KRb2Tl3I6 (C2/m)

KRb2Tl3I6 was modelled from RbTlI2 (R-3m) by replacing 33.3% of the Rb by K in an ordered pattern.

We optimised the atoms and lattice with plane-wave r2SCAN in VASP, keeping the symmetry. For comparison we relaxed it with the hybrid HSE06 (VASP) and PBEsol (VASP).

Computing times, on virtual CPUs of a shared Intel Xeon server
Method | k-points | One run
r2SCAN (VASP) | 3×3×3 | not given
r2SCAN (GPAW) | 3×3×3 | 3.8 min on 6 CPUs
PBEsol (VASP) | 3×3×3 | not given
TPSS (VASP) | 3×3×3 | not given
M08-SO (VASP) | 2×2×2 | not given
HSE06 (VASP) | 2×2×2 | not given
One run is the wall time to compute the 12-atom cell from scratch, at fixed geometry with those k-points, plus any analysis of its bands, orbitals and charges, which differs between methods. Semilocal runs correct the energies, forces and stresses of HSE06 (VASP) for a coarse k-mesh, and a single run's time leaves them out.

Spin-orbit coupling is left out of the properties listed below, though the crystal holds I and Tl. The formation energy's elemental references include the I2 molecule. The HSE06 k-mesh is coarse, which can put its gap about 0.05 eV off.

Property | r2SCAN | HSE06 | PBEsol
Band gap (eV) | 3.49 | 3.87 | 2.90
Formation energy (eV/atom) | −1.351 | −1.247 | −1.180
Volume per atom (Å³) | 46.35 | 47.42 | 43.87
Bulk modulus (GPa) | 14 | n/a | 14
Harmonic-mean electron mass (m_e) | 0.437 | 0.424 | 0.394
Shear modulus (GPa) | 6 | n/a | 6

In r2SCAN the gap is direct in this ordered cell; the valence edge is mainly I p and Tl s; the conduction edge is mainly Tl p and I s. M08-SO typically makes a semiconductor's gap 1.7 eV too wide. The hybrid M08-SO in the program VASP disagrees on the band gap, giving 5.36 eV.

At 0 K, PBEsol finds no imaginary vibration at the zone centre.

The crystal is monoclinic (C2/m). Its primitive cell in fractional coordinates:
a, b, c = 8.798, 8.794, 8.805 Å; α, β, γ = 80.41°, 109.45°, 120.02°
K 0 0 0
Rb 0.334 0.668 0
Rb 0.666 0.332 0
I 0.2386 0 0.7399
I 0.5893 0.6745 0.7438
I 0.9148 0.3255 0.7438
I 0.0852 0.6745 0.2562
I 0.4107 0.3255 0.2562
I 0.7614 0 0.2601
Tl 0.5 0 0.5
Tl 0.8317 0.6634 0.5
Tl 0.1683 0.3366 0.5